Relaxed structures: Ag10Cu2Sn3Sb

A uniaxial stress strained Ag10Cu2Sn3Sb along [010]. Positive strain is tensile. Indices refer to the conventional cell of the ordered crystal (Pm). The atoms and the rest of the lattice relaxed, so that the only stress is the imposed one.

Ag10Cu2Sn3Sb (Pm), relaxed in PBE (SIESTA):
{"group": "Pm", "cell": {"a": 6.055, "b": 4.759, "c": 10.375, "beta": 90.2}, "sites": [["Ag", "1a", 0.2442, 0, 0.922], ["Ag", "1a", 0.2596, 0, 0.4178], ["Ag", "1a", 0.4963, 0, 0.1661], ["Ag", "1a", 0.5069, 0, 0.6517], ["Ag", "1a", 0.7384, 0, 0.9165], ["Ag", "1b", 0.0057, 0.5, 0.3486], ["Ag", "1b", 0.2424, 0.5, 0.0857], ["Ag", "1b", 0.7432, 0.5, 0.0806], ["Ag", "1b", 0.7538, 0.5, 0.5797], ["Ag", "1b", 0.9933, 0.5, 0.8379], ["Cu", "1a", 0.7557, 0, 0.417], ["Cu", "1b", 0.2616, 0.5, 0.5792], ["Sb", "1a", 0.012, 0, 0.6565], ["Sn", "1a", 0.9889, 0, 0.1742], ["Sn", "1b", 0.4871, 0.5, 0.8256], ["Sn", "1b", 0.5108, 0.5, 0.3409]]}

Ag10Cu2Sn3Sb (Pm), -1.6% uniaxial strain along [010], relaxed in r2SCAN (our DFT code):
{"group": "Pm", "cell": {"a": 6.067, "b": 4.632, "c": 10.338, "beta": 90.21}, "sites": [["Ag", "1a", 0.2451, 0, 0.9224], ["Ag", "1a", 0.2607, 0, 0.4183], ["Ag", "1a", 0.498, 0, 0.1701], ["Ag", "1a", 0.5037, 0, 0.6551], ["Ag", "1a", 0.7373, 0, 0.9171], ["Ag", "1b", 0.0038, 0.5, 0.3464], ["Ag", "1b", 0.243, 0.5, 0.086], ["Ag", "1b", 0.7449, 0.5, 0.0807], ["Ag", "1b", 0.7505, 0.5, 0.5784], ["Ag", "1b", 0.9942, 0.5, 0.8345], ["Cu", "1a", 0.7563, 0, 0.4151], ["Cu", "1b", 0.2619, 0.5, 0.5808], ["Sb", "1a", 0.0112, 0, 0.6506], ["Sn", "1a", 0.9899, 0, 0.1725], ["Sn", "1b", 0.4883, 0.5, 0.8281], ["Sn", "1b", 0.5111, 0.5, 0.3438]]}

Ag10Cu2Sn3Sb (Pm), -1.6% uniaxial strain along [010], relaxed in PBEsol (our DFT code):
{"group": "Pm", "cell": {"a": 5.968, "b": 4.595, "c": 10.231, "beta": 90.19}, "sites": [["Ag", "1a", 0.2452, 0, 0.9214], ["Ag", "1a", 0.2595, 0, 0.419], ["Ag", "1a", 0.4976, 0, 0.1688], ["Ag", "1a", 0.5044, 0, 0.6547], ["Ag", "1a", 0.739, 0, 0.9166], ["Ag", "1b", 0.0038, 0.5, 0.3463], ["Ag", "1b", 0.2433, 0.5, 0.0856], ["Ag", "1b", 0.7456, 0.5, 0.081], ["Ag", "1b", 0.7525, 0.5, 0.5785], ["Ag", "1b", 0.9944, 0.5, 0.8347], ["Cu", "1a", 0.755, 0, 0.4166], ["Cu", "1b", 0.2587, 0.5, 0.5802], ["Sb", "1a", 0.011, 0, 0.6548], ["Sn", "1a", 0.9907, 0, 0.1732], ["Sn", "1b", 0.4889, 0.5, 0.8268], ["Sn", "1b", 0.5104, 0.5, 0.3418]]}

Ag10Cu2Sn3Sb (Pm), -1.6% uniaxial strain along [010], relaxed in PBE (SIESTA):
{"group": "Pm", "cell": {"a": 6.097, "b": 4.685, "c": 10.431, "beta": 90.19}, "sites": [["Ag", "1a", 0.2433, 0, 0.9222], ["Ag", "1a", 0.2608, 0, 0.418], ["Ag", "1a", 0.4955, 0, 0.1657], ["Ag", "1a", 0.507, 0, 0.6508], ["Ag", "1a", 0.737, 0, 0.9162], ["Ag", "1b", 0.0054, 0.5, 0.3496], ["Ag", "1b", 0.241, 0.5, 0.0859], ["Ag", "1b", 0.7423, 0.5, 0.0803], ["Ag", "1b", 0.7544, 0.5, 0.5793], ["Ag", "1b", 0.9926, 0.5, 0.8383], ["Cu", "1a", 0.7572, 0, 0.4177], ["Cu", "1b", 0.2624, 0.5, 0.5785], ["Sb", "1a", 0.014, 0, 0.6563], ["Sn", "1a", 0.988, 0, 0.1746], ["Sn", "1b", 0.4867, 0.5, 0.825], ["Sn", "1b", 0.5124, 0.5, 0.3415]]}

Ag10Cu2Sn3Sb (Pm), -0.8% uniaxial strain along [010], relaxed in r2SCAN (our DFT code):
{"group": "Pm", "cell": {"a": 6.042, "b": 4.67, "c": 10.31, "beta": 90.23}, "sites": [["Ag", "1a", 0.2451, 0, 0.9223], ["Ag", "1a", 0.2606, 0, 0.4181], ["Ag", "1a", 0.4983, 0, 0.1702], ["Ag", "1a", 0.5041, 0, 0.6552], ["Ag", "1a", 0.7375, 0, 0.9173], ["Ag", "1b", 0.0042, 0.5, 0.3462], ["Ag", "1b", 0.2434, 0.5, 0.0858], ["Ag", "1b", 0.7451, 0.5, 0.0808], ["Ag", "1b", 0.7503, 0.5, 0.5787], ["Ag", "1b", 0.9942, 0.5, 0.8345], ["Cu", "1a", 0.7566, 0, 0.4151], ["Cu", "1b", 0.2613, 0.5, 0.581], ["Sb", "1a", 0.0105, 0, 0.6509], ["Sn", "1a", 0.9902, 0, 0.1726], ["Sn", "1b", 0.4883, 0.5, 0.828], ["Sn", "1b", 0.5103, 0.5, 0.3433]]}

Ag10Cu2Sn3Sb (Pm), -0.8% uniaxial strain along [010], relaxed in PBEsol (our DFT code):
{"group": "Pm", "cell": {"a": 5.947, "b": 4.633, "c": 10.199, "beta": 90.21}, "sites": [["Ag", "1a", 0.2452, 0, 0.9214], ["Ag", "1a", 0.2593, 0, 0.4188], ["Ag", "1a", 0.498, 0, 0.1688], ["Ag", "1a", 0.5049, 0, 0.6549], ["Ag", "1a", 0.7393, 0, 0.9168], ["Ag", "1b", 0.0041, 0.5, 0.346], ["Ag", "1b", 0.2436, 0.5, 0.0854], ["Ag", "1b", 0.7457, 0.5, 0.081], ["Ag", "1b", 0.7523, 0.5, 0.5788], ["Ag", "1b", 0.9944, 0.5, 0.8346], ["Cu", "1a", 0.7551, 0, 0.4166], ["Cu", "1b", 0.2584, 0.5, 0.5804], ["Sb", "1a", 0.0105, 0, 0.655], ["Sn", "1a", 0.9909, 0, 0.1731], ["Sn", "1b", 0.4888, 0.5, 0.8269], ["Sn", "1b", 0.5096, 0.5, 0.3415]]}

Ag10Cu2Sn3Sb (Pm), -0.8% uniaxial strain along [010], relaxed in PBE (SIESTA):
{"group": "Pm", "cell": {"a": 6.075, "b": 4.723, "c": 10.401, "beta": 90.22}, "sites": [["Ag", "1a", 0.2438, 0, 0.9221], ["Ag", "1a", 0.26, 0, 0.4179], ["Ag", "1a", 0.4959, 0, 0.1659], ["Ag", "1a", 0.5071, 0, 0.6512], ["Ag", "1a", 0.7379, 0, 0.9164], ["Ag", "1b", 0.0053, 0.5, 0.3491], ["Ag", "1b", 0.2416, 0.5, 0.0859], ["Ag", "1b", 0.7427, 0.5, 0.0804], ["Ag", "1b", 0.7543, 0.5, 0.5795], ["Ag", "1b", 0.9932, 0.5, 0.8381], ["Cu", "1a", 0.7562, 0, 0.4174], ["Cu", "1b", 0.2619, 0.5, 0.5786], ["Sb", "1a", 0.0132, 0, 0.6565], ["Sn", "1a", 0.9884, 0, 0.1745], ["Sn", "1b", 0.487, 0.5, 0.8253], ["Sn", "1b", 0.5114, 0.5, 0.3412]]}

Ag10Cu2Sn3Sb (Pm), +0.8% uniaxial strain along [010], relaxed in r2SCAN (our DFT code):
{"group": "Pm", "cell": {"a": 5.999, "b": 4.745, "c": 10.247, "beta": 90.24}, "sites": [["Ag", "1a", 0.2449, 0, 0.9224], ["Ag", "1a", 0.2602, 0, 0.4179], ["Ag", "1a", 0.4984, 0, 0.1704], ["Ag", "1a", 0.5054, 0, 0.6553], ["Ag", "1a", 0.7379, 0, 0.9178], ["Ag", "1b", 0.0051, 0.5, 0.3455], ["Ag", "1b", 0.2437, 0.5, 0.0853], ["Ag", "1b", 0.7451, 0.5, 0.0808], ["Ag", "1b", 0.7504, 0.5, 0.579], ["Ag", "1b", 0.9942, 0.5, 0.8343], ["Cu", "1a", 0.7566, 0, 0.4152], ["Cu", "1b", 0.2614, 0.5, 0.5813], ["Sb", "1a", 0.0093, 0, 0.6516], ["Sn", "1a", 0.9901, 0, 0.1728], ["Sn", "1b", 0.4882, 0.5, 0.8281], ["Sn", "1b", 0.5091, 0.5, 0.3423]]}

Ag10Cu2Sn3Sb (Pm), +0.8% uniaxial strain along [010], relaxed in PBEsol (our DFT code):
{"group": "Pm", "cell": {"a": 5.907, "b": 4.707, "c": 10.139, "beta": 90.21}, "sites": [["Ag", "1a", 0.245, 0, 0.9215], ["Ag", "1a", 0.2594, 0, 0.4185], ["Ag", "1a", 0.4982, 0, 0.1689], ["Ag", "1a", 0.5056, 0, 0.6554], ["Ag", "1a", 0.74, 0, 0.9172], ["Ag", "1b", 0.005, 0.5, 0.3455], ["Ag", "1b", 0.2441, 0.5, 0.085], ["Ag", "1b", 0.746, 0.5, 0.081], ["Ag", "1b", 0.7513, 0.5, 0.5791], ["Ag", "1b", 0.9946, 0.5, 0.8341], ["Cu", "1a", 0.7551, 0, 0.4167], ["Cu", "1b", 0.2578, 0.5, 0.5806], ["Sb", "1a", 0.0092, 0, 0.6552], ["Sn", "1a", 0.9911, 0, 0.1733], ["Sn", "1b", 0.4889, 0.5, 0.8274], ["Sn", "1b", 0.5086, 0.5, 0.3405]]}

Ag10Cu2Sn3Sb (Pm), +0.8% uniaxial strain along [010], relaxed in PBE (SIESTA):
{"group": "Pm", "cell": {"a": 6.034, "b": 4.799, "c": 10.345, "beta": 90.24}, "sites": [["Ag", "1a", 0.2445, 0, 0.9219], ["Ag", "1a", 0.2588, 0, 0.4176], ["Ag", "1a", 0.4969, 0, 0.1664], ["Ag", "1a", 0.5072, 0, 0.6519], ["Ag", "1a", 0.739, 0, 0.9169], ["Ag", "1b", 0.0055, 0.5, 0.3481], ["Ag", "1b", 0.2431, 0.5, 0.0853], ["Ag", "1b", 0.7438, 0.5, 0.0809], ["Ag", "1b", 0.7535, 0.5, 0.5799], ["Ag", "1b", 0.9934, 0.5, 0.8377], ["Cu", "1a", 0.7552, 0, 0.4167], ["Cu", "1b", 0.261, 0.5, 0.5793], ["Sb", "1a", 0.0113, 0, 0.6567], ["Sn", "1a", 0.9898, 0, 0.1741], ["Sn", "1b", 0.4873, 0.5, 0.8258], ["Sn", "1b", 0.5097, 0.5, 0.3407]]}

Ag10Cu2Sn3Sb (Pm), +1.6% uniaxial strain along [010], relaxed in r2SCAN (our DFT code):
{"group": "Pm", "cell": {"a": 5.983, "b": 4.783, "c": 10.211, "beta": 90.24}, "sites": [["Ag", "1a", 0.245, 0, 0.9224], ["Ag", "1a", 0.26, 0, 0.4177], ["Ag", "1a", 0.4986, 0, 0.1705], ["Ag", "1a", 0.5057, 0, 0.6555], ["Ag", "1a", 0.7384, 0, 0.918], ["Ag", "1b", 0.0054, 0.5, 0.3452], ["Ag", "1b", 0.2439, 0.5, 0.0851], ["Ag", "1b", 0.7453, 0.5, 0.0808], ["Ag", "1b", 0.7502, 0.5, 0.5791], ["Ag", "1b", 0.9945, 0.5, 0.834], ["Cu", "1a", 0.7565, 0, 0.4153], ["Cu", "1b", 0.2611, 0.5, 0.5815], ["Sb", "1a", 0.0086, 0, 0.6518], ["Sn", "1a", 0.9902, 0, 0.1728], ["Sn", "1b", 0.4883, 0.5, 0.8283], ["Sn", "1b", 0.5084, 0.5, 0.342]]}

Ag10Cu2Sn3Sb (Pm), +1.6% uniaxial strain along [010], relaxed in PBEsol (our DFT code):
{"group": "Pm", "cell": {"a": 5.891, "b": 4.745, "c": 10.104, "beta": 90.19}, "sites": [["Ag", "1a", 0.2454, 0, 0.9215], ["Ag", "1a", 0.2587, 0, 0.4184], ["Ag", "1a", 0.4984, 0, 0.1692], ["Ag", "1a", 0.5057, 0, 0.6556], ["Ag", "1a", 0.7406, 0, 0.9175], ["Ag", "1b", 0.0052, 0.5, 0.345], ["Ag", "1b", 0.2445, 0.5, 0.0847], ["Ag", "1b", 0.7463, 0.5, 0.081], ["Ag", "1b", 0.7513, 0.5, 0.5791], ["Ag", "1b", 0.9952, 0.5, 0.8337], ["Cu", "1a", 0.7546, 0, 0.4167], ["Cu", "1b", 0.2573, 0.5, 0.5808], ["Sb", "1a", 0.0084, 0, 0.6555], ["Sn", "1a", 0.9913, 0, 0.1733], ["Sn", "1b", 0.4893, 0.5, 0.8276], ["Sn", "1b", 0.5078, 0.5, 0.3403]]}

Ag10Cu2Sn3Sb (Pm), +1.6% uniaxial strain along [010], relaxed in PBE (SIESTA):
{"group": "Pm", "cell": {"a": 6.018, "b": 4.837, "c": 10.311, "beta": 90.21}, "sites": [["Ag", "1a", 0.2451, 0, 0.9217], ["Ag", "1a", 0.2585, 0, 0.4175], ["Ag", "1a", 0.4971, 0, 0.1665], ["Ag", "1a", 0.5069, 0, 0.6523], ["Ag", "1a", 0.74, 0, 0.9172], ["Ag", "1b", 0.0056, 0.5, 0.3477], ["Ag", "1b", 0.2436, 0.5, 0.0851], ["Ag", "1b", 0.7444, 0.5, 0.081], ["Ag", "1b", 0.7528, 0.5, 0.58], ["Ag", "1b", 0.9944, 0.5, 0.837], ["Cu", "1a", 0.755, 0, 0.4166], ["Cu", "1b", 0.2595, 0.5, 0.5798], ["Sb", "1a", 0.0102, 0, 0.6568], ["Sn", "1a", 0.9898, 0, 0.174], ["Sn", "1b", 0.4882, 0.5, 0.8262], ["Sn", "1b", 0.5089, 0.5, 0.3405]]}

Ag10Cu2Sn3Sb (Pm), +1.6% uniaxial strain along [010], other dimensions held, relaxed in r2SCAN (our DFT code):
{"group": "Pm", "cell": {"a": 6.017, "b": 4.783, "c": 10.279, "beta": 90.23}, "sites": [["Ag", "1a", 0.2444, 0, 0.9227], ["Ag", "1a", 0.2605, 0, 0.4178], ["Ag", "1a", 0.4981, 0, 0.1705], ["Ag", "1a", 0.506, 0, 0.6551], ["Ag", "1a", 0.737, 0, 0.9181], ["Ag", "1b", 0.0058, 0.5, 0.3456], ["Ag", "1b", 0.2433, 0.5, 0.0852], ["Ag", "1b", 0.7448, 0.5, 0.0806], ["Ag", "1b", 0.7506, 0.5, 0.5789], ["Ag", "1b", 0.9938, 0.5, 0.8345], ["Cu", "1a", 0.7572, 0, 0.4154], ["Cu", "1b", 0.2625, 0.5, 0.5811], ["Sb", "1a", 0.0093, 0, 0.6515], ["Sn", "1a", 0.9897, 0, 0.1729], ["Sn", "1b", 0.4877, 0.5, 0.828], ["Sn", "1b", 0.5092, 0.5, 0.3422]]}

Ag10Cu2Sn3Sb (Pm), +1.6% uniaxial strain along [010], other dimensions held, relaxed in PBEsol (our DFT code):
{"group": "Pm", "cell": {"a": 5.926, "b": 4.745, "c": 10.17, "beta": 90.2}, "sites": [["Ag", "1a", 0.2448, 0, 0.9217], ["Ag", "1a", 0.2591, 0, 0.4184], ["Ag", "1a", 0.4979, 0, 0.169], ["Ag", "1a", 0.5061, 0, 0.6551], ["Ag", "1a", 0.7396, 0, 0.9174], ["Ag", "1b", 0.0054, 0.5, 0.3455], ["Ag", "1b", 0.2439, 0.5, 0.0849], ["Ag", "1b", 0.7458, 0.5, 0.0809], ["Ag", "1b", 0.7519, 0.5, 0.5791], ["Ag", "1b", 0.9946, 0.5, 0.8343], ["Cu", "1a", 0.7551, 0, 0.4168], ["Cu", "1b", 0.2586, 0.5, 0.5804], ["Sb", "1a", 0.0092, 0, 0.6554], ["Sn", "1a", 0.9907, 0, 0.1734], ["Sn", "1b", 0.4887, 0.5, 0.8273], ["Sn", "1b", 0.5086, 0.5, 0.3405]]}

Ag10Cu2Sn3Sb (Pm), +1.6% uniaxial strain along [010], other dimensions held, relaxed in PBE (SIESTA):
{"group": "Pm", "cell": {"a": 6.054, "b": 4.837, "c": 10.368, "beta": 90.2}, "sites": [["Ag", "1a", 0.2444, 0, 0.9219], ["Ag", "1a", 0.2586, 0, 0.4175], ["Ag", "1a", 0.4967, 0, 0.1663], ["Ag", "1a", 0.5073, 0, 0.6516], ["Ag", "1a", 0.7389, 0, 0.9172], ["Ag", "1b", 0.006, 0.5, 0.3484], ["Ag", "1b", 0.2431, 0.5, 0.0853], ["Ag", "1b", 0.7439, 0.5, 0.0808], ["Ag", "1b", 0.7534, 0.5, 0.58], ["Ag", "1b", 0.9938, 0.5, 0.8377], ["Cu", "1a", 0.755, 0, 0.4167], ["Cu", "1b", 0.2612, 0.5, 0.5794], ["Sb", "1a", 0.0109, 0, 0.6568], ["Sn", "1a", 0.9894, 0, 0.1741], ["Sn", "1b", 0.4876, 0.5, 0.8259], ["Sn", "1b", 0.5097, 0.5, 0.3406]]}
